Ni3Al2TiO8 (Pmc21)

The starting structure is that of Mg3B2TiO8 (Pmc21), with Mg replaced by Ni, and B replaced by Al.

Method
VASP relaxed the atoms and the lattice in PBE+U, with PBE PAW potentials (O, Al, Ti_pv, Ni_pv), a 520 eV cutoff, Gaussian smearing of 0.05 eV, U = 6.2 eV on Ni d and 7×3×2 k-points along the computed cell's own vectors. r2SCAN was run once at that geometry, with no U, from the same starting spins. The spins are collinear and spin–orbit coupling is left out, so no moment has an orbital part. An atom's moment is the part within a sphere round it, so the atoms' moments needn't add up to the cell's. In a test, such moments on V to Ni lay typically 0.2 to 0.4 μB from measured ordered moments. In a test, a search of spin orders like the one below ended with antiparallel spins for three in four known antiferromagnets, and with parallel ones for seven in eight ferromagnets.

Computing times, on virtual CPUs of a shared server
Method | k-points | Work | Runs | Total CPU time
PBE+U (VASP) | 7×3×2 | 1 cell of 28 atoms, relaxed | 4 | 3.7 h
r2SCAN (VASP) | 7×3×2 | 1 cell of 28 atoms, fixed geometry | 1 | 1.9 h
A total includes any relaxation, mostly from another method's geometry, and further runs for band edges, spin states, other properties or references, whose cells and meshes can differ.

The atoms moved far, or the cell changed much in shape, as it relaxed. So its bonds may not be those of the starting structure. The PBE+U formation energy is against the pure elements, each relaxed by the same method but with no U on Ni. It includes the fitted corrections of Wang et al. (2021) that the Materials Project uses: −0.687 eV for each O and −2.541 eV for each Ni. In a test on known compounds, such values lay typically 0.05 eV per atom from measured enthalpies, and over 0.18 in one case of ten. It doesn't show whether the crystal is stable against other compounds.

Structure
The crystal is orthorhombic, Pmc21 (No. 26), with a = 3.082 Å, b = 9.468 Å, c = 10.107 Å. These and the sites are of the conventional cell, and the computed one has 28 atoms.

Element | Site | Position | Spin moment in PBE+U (μB) | Spin moment in r2SCAN (μB)
O | 2b | 1/2, 0.5447, 0.1820 | 0.08 | 0.14
O | 2a | 0, 0.0538, 0.3172 | 0.11 | 0.20
O | 2b | 1/2, 0.3274, 0.4249 | 0.04 | 0.06
O | 2a | 0, 0.1844, 0.5678 | 0.03 | 0.05
O | 2a | 0, 0.6203, 0.4681 | 0.04 | 0.07
O | 2b | 1/2, 0.1467, 0.0503 | 0.04 | 0.07
O | 2a | 0, 0.3139, 0.2135 | 0.04 | 0.06
O | 2b | 1/2, 0.1859, 0.7796 | 0.10 | 0.18
Al | 2b | 1/2, 0.7244, 0.1208 | 0.00 | 0.00
Al | 2a | 0, 0.2264, 0.3851 | 0.00 | 0.00
Ti | 2b | 1/2, 0.3385, 0.0853 | 0.04 | 0.04
Ni | 2a | 0, 0.5001, 0.3076 | 1.77 | 1.65
Ni | 2b | 1/2, 0.0044, 0.1968 | 1.77 | 1.64
Ni | 2a | 0, 0.1489, 0.9011 | 1.78 | 1.67

Results
Property | Method and value
Net spin moment of the 28-atom cell | PBE+U gives 12.00 μB, r2SCAN gives 12.00 μB
Formation energy | PBE+U gives −2.409 eV/atom
Volume | PBE+U gives 10.53 Å³ per atom

In PBE+U the state given has parallel spins, and a gap at the computed k-points. Its spins started with sizes of 0.6 μB on Ti and 3 μB on Ni. The crystal was first relaxed from a start with parallel spins, and two other patterns of signs were then tried at that geometry. The first state is the one given. The nearest other had antiparallel spins that don't cancel, with a net moment of 8.00 μB for this cell, and lay within 1 meV per atom of Ni of it, above or below. So small a difference leaves the true order open. The relaxation kept the symmetry of the atoms and their starting spins. Any distortions of under 0.02 Å were then averaged out.